Crystal record: Ga2AlBAs4 (I-42m)

This crystal was built from Ga2AlBP4 (I-42m; itself made from GaP by substitution) by replacing P by As.

Method
The geometry is from r2SCAN (our DFT code, 500 eV cutoff) under symmetry constraints. Single-point runs followed with the hybrid HSE06 (our DFT code).

Computing times, on virtual CPUs of a shared AMD EPYC server
Method | k-points | One run
r2SCAN (our DFT code) | 7×7×7 | 67 s on 1 CPU
r2SCAN+SOC (our DFT code) | 7×7×7 | 79 s on 2 CPUs
HSE06 (our DFT code) | 4×4×4 | 51 s on 2 CPUs
DD-r2SCANH (VASP) | 4×4×4 | not given
One run is the wall time to compute the 8-atom cell from scratch, at fixed geometry with those k-points, plus any analysis of its bands, orbitals and charges, which differs between methods. One run of DD-r2SCANH (VASP) leaves out the run for its permittivity.

For the thermal conductivity, force constants were fitted to randomly displaced supercells, with k-meshes of their own, for the phonons' Boltzmann equation with three-phonon, four-phonon and isotope scattering. The crystal is perfect, ordered and at its 0 K volume, and conduction and scattering by electrons are left out. With r2SCAN or PBEsol, half of about 90 measured crystals came within a fifth and nine in ten within a factor of 2, not counting the softest and most anharmonic, for which no value is given. A random alloy can conduct several times less than an ordered one, and tens of times less if its masses differ widely. A learned potential lacks long-range dipole forces, and is typically 10 to 25% from DFT.

Structure
The crystal is tetragonal (I-42m). Its primitive cell in POSCAR format:
Ga2AlBAs4
1.0
-2.7362 2.7362 5.3986
2.7362 -2.7362 5.3986
2.7362 2.7362 -5.3986
B Al As Ga
1 1 4 2
Direct
0 0 0
0.5 0.5 0
0.8925 0.8925 0.5554
0.3371 0.3371 0.4446
0.6629 0.1075 0
0.1075 0.6629 0
0.75 0.25 0.5
0.25 0.75 0.5

Properties
Property | r2SCAN | HSE06
Band gap (eV) | 1.36 | 1.67
Formation energy (eV/atom) | −0.329 | n/a
Volume per atom (Å³) | 20.21 | n/a
Mean lattice thermal conductivity at 300 K (W/(m K)) | 42.0 | n/a

In r2SCAN the gap is nearly direct; the valence edge is mainly As p. The machine-learned potential PET-OMAD-S disagrees on the formation energy, giving −0.195 eV/atom. PBEsol in our DFT code disagrees on the formation energy, giving −0.201 eV/atom.

Stability
At 0 K, r2SCAN finds no imaginary vibration at the zone centre.